Computed properties of BaAu2Te2 (I4/mmm)

BaAu2Te2 was modelled from BaAg2Te2 (I4/mmm) by replacing Ag by Au.

HSE06: hybrid DFT (VASP), gave the structure
r2SCAN: meta-GGA DFT (VASP), relaxed for itself
PET-OMat-S+D3(BJ): machine-learned potential, relaxed for itself
revTPSS: meta-GGA DFT (VASP), relaxed for itself

Computing times, on virtual CPUs of a shared Intel Xeon server
Method | k-points | One run
HSE06 (VASP) | 4×4×4 | 6 min on 8 CPUs
r2SCAN (VASP) | 6×6×6 | 4.6 min on 1 CPU
revTPSS (VASP) | 6×6×6 | 2.6 min on 2 CPUs
TM (VASP) | 6×6×6 | 18 min on 2 CPUs
r2SCANh (VASP) | 3×3×3 | 1.9 min on 2 CPUs
PET-OMat-S+D3(BJ) | n/a | under 1 s on 1 CPU
One run is the wall time to compute the 5-atom cell from scratch, at fixed geometry with those k-points, plus any analysis of its bands, orbitals and charges, which differs between methods. Semilocal runs correct the energies, forces and stresses of HSE06 (VASP) for a coarse k-mesh, and a single run's time leaves them out.

A machine-learned potential finds that this structure, once disturbed, distorts and gains at least 87 meV per atom. Spin-orbit coupling is left out of the properties listed below, though the crystal holds Te. The HSE06 k-mesh is coarse, which can put its gap about 0.05 eV off.

Property | Method and value
Band gap (eV) | HSE06 gives 0.78, r2SCAN gives 0.43, revTPSS gives 0.12
Formation energy (eV/atom) | HSE06 gives −0.732, r2SCAN gives −0.700, PET-OMat-S+D3(BJ) gives −0.585
Volume per atom (Å³) | HSE06 gives 28.56, r2SCAN gives 28.65, PET-OMat-S+D3(BJ) gives 27.67, revTPSS gives 27.64
Harmonic-mean electron mass (m_e) | r2SCAN gives 0.186
Harmonic-mean hole mass (m_e) | r2SCAN gives 0.52
Highest TO phonon at Γ (cm⁻¹) | PET-OMat-S+D3(BJ) gives 131

At 0 K, PBEsol in the program VASP finds it unstable against strain, though PBEsol in the program Quantum ESPRESSO finds no imaginary vibration at the zone centre.

The crystal is tetragonal (I4/mmm). Its primitive cell in fractional coordinates:
a, b, c = 4.411, 4.411, 7.974 Å; α, β, γ = 106.06°, 73.94°, 90°
Au 0.75 0.75 0.5
Au 0.25 0.25 0.5
Te 0.3759 0.6241 0.2481
Te 0.6241 0.3759 0.7519
Ba 0 0 0